Computed properties of Cr2WHfN4 (P3m1)

Cr2WHfN4 was modelled from Cr2WMoN4 (P3m1; itself made from MoN by substitution) by replacing Mo by Hf.

Quantum ESPRESSO relaxed the cell in PBEsol, with GBRV 1.5 ultrasoft PBEsol pseudopotentials, cutoffs of 50 Ry for the orbitals and 400 Ry for the density, and Gaussian smearing of 0.1 eV. A copy was also relaxed with the machine-learned potential MACE-MPA-0.

Computing times, on virtual CPUs of a shared server
Method | k-points | One run
PBEsol (Quantum ESPRESSO) | 12×12×2 | 4 min on 8 CPUs
r2SCAN (VASP) | 12×12×2 | not given
MACE-MPA-0 | n/a | under 1 s on 1 CPU
One run is the wall time to compute the 16-atom cell from scratch, at fixed geometry with those k-points, plus any analysis of its bands, orbitals and charges, which differs between methods.

The properties listed below are for a state without spin. Of similar compositions that were left so, about one in seven turned out to have a magnetic state that lies lower, so the missing moment may come from the set-up. The density of states is a broadened average over interpolated bands, and can be 20% or more from the value at the Fermi level itself.

Trigonal, P3m1 (No. 156), with a = 2.811 Å, c = 21.868 Å
N 1b (1/3, 2/3, 0.1841), 1c (2/3, 1/3, 0.3298), 1c (2/3, 1/3, 0.4433), 1b (1/3, 2/3, 0.0740), 1b (1/3, 2/3, 0.6838), 1c (2/3, 1/3, 0.8018), 1c (2/3, 1/3, 0.9261), 1b (1/3, 2/3, 0.5593)
Cr 1a (0, 0, 0.1291), 1a (0, 0, 0.3845), 1a (0, 0, 0.7429), 1a (0, 0, 0.4975)
Hf 1a (0, 0, 0.2570), 1a (0, 0, 0.0012)
W 1a (0, 0, 0.6210), 1a (0, 0, 0.8645)

Property | Method and value
Formation energy (eV/atom) | PBEsol gives −0.786, MACE-MPA-0 gives −0.583
Volume per atom (Å³) | PBEsol gives 9.35, MACE-MPA-0 gives 9.75
Bulk modulus (GPa) | MACE-MPA-0 gives 262
Density of states within 0.4 eV of E_F (states/eV per atom) | PBEsol gives 0.52

It has no band gap in PBEsol, and the states at the Fermi level are mainly Cr d.

At 0 K, MACE-MPA-0 finds no imaginary vibration in a supercell of 64 atoms.